Relaxed structures: PtNi3Ge2Si2

Biaxial strain was applied to PtNi3Ge2Si2 in the (100) plane. Positive strain is tensile. Indices refer to the conventional cell of the ordered crystal (Pm). The atoms and the rest of the lattice relaxed, so that the only stress is the imposed one.

PtNi3Ge2Si2 (Pm), relaxed in PBE (VASP):
{"group": "Pm", "cell": {"a": 5.428, "b": 3.469, "c": 5.86, "beta": 90.06}, "sites": [["Ge", "1a", 0.6791, 0, 0.9042], ["Ge", "1b", 0.8025, 0.5, 0.4325], ["Ni", "1a", 0.4966, 0, 0.3128], ["Ni", "1b", 0.0104, 0.5, 0.8039], ["Ni", "1b", 0.4744, 0.5, 0.6914], ["Pt", "1a", 0.0181, 0, 0.187], ["Si", "1a", 0.1908, 0, 0.591], ["Si", "1b", 0.328, 0.5, 0.0771]]}

PtNi3Ge2Si2 (Pm), +0.5% biaxial strain in the (100) plane, relaxed in PBE (VASP):
{"group": "Pm", "cell": {"a": 5.402, "b": 3.486, "c": 5.889, "beta": 90.04}, "sites": [["Ge", "1a", 0.6794, 0, 0.9039], ["Ge", "1b", 0.8024, 0.5, 0.4321], ["Ni", "1a", 0.4969, 0, 0.312], ["Ni", "1b", 0.0099, 0.5, 0.8034], ["Ni", "1b", 0.4751, 0.5, 0.6924], ["Pt", "1a", 0.0175, 0, 0.1878], ["Si", "1a", 0.1915, 0, 0.5912], ["Si", "1b", 0.3273, 0.5, 0.0772]]}

PtNi3Ge2Si2 (Pm), +1% biaxial strain in the (100) plane, relaxed in PBE (VASP):
{"group": "Pm", "cell": {"a": 5.377, "b": 3.504, "c": 5.919, "beta": 90.02}, "sites": [["Ge", "1a", 0.6798, 0, 0.9035], ["Ge", "1b", 0.8022, 0.5, 0.4317], ["Ni", "1a", 0.4972, 0, 0.3112], ["Ni", "1b", 0.0094, 0.5, 0.8029], ["Ni", "1b", 0.4757, 0.5, 0.6935], ["Pt", "1a", 0.017, 0, 0.1886], ["Si", "1a", 0.1922, 0, 0.5914], ["Si", "1b", 0.3266, 0.5, 0.0772]]}

PtNi3Ge2Si2 (Pm), +1.5% biaxial strain in the (100) plane, relaxed in PBE (VASP):
{"group": "Pm", "cell": {"a": 5.352, "b": 3.521, "c": 5.948, "beta": 90.0}, "sites": [["Ge", "1a", 0.6802, 0, 0.0968], ["Ge", "1b", 0.8018, 0.5, 0.5687], ["Ni", "1a", 0.4974, 0, 0.6897], ["Ni", "1b", 0.0089, 0.5, 0.1977], ["Ni", "1b", 0.4763, 0.5, 0.3054], ["Pt", "1a", 0.0165, 0, 0.8106], ["Si", "1a", 0.193, 0, 0.4083], ["Si", "1b", 0.3258, 0.5, 0.9228]]}

PtNi3Ge2Si2 (Pm), +1.5% biaxial strain in the (100) plane, other dimensions held, relaxed in PBE (VASP):
{"group": "Pm", "cell": {"a": 5.428, "b": 3.521, "c": 5.948, "beta": 90.06}, "sites": [["Ge", "1a", 0.6807, 0, 0.9045], ["Ge", "1b", 0.8012, 0.5, 0.4315], ["Ni", "1a", 0.4959, 0, 0.3106], ["Ni", "1b", 0.0111, 0.5, 0.8018], ["Ni", "1b", 0.4763, 0.5, 0.6944], ["Pt", "1a", 0.0168, 0, 0.1891], ["Si", "1a", 0.1933, 0, 0.5909], ["Si", "1b", 0.3247, 0.5, 0.0772]]}
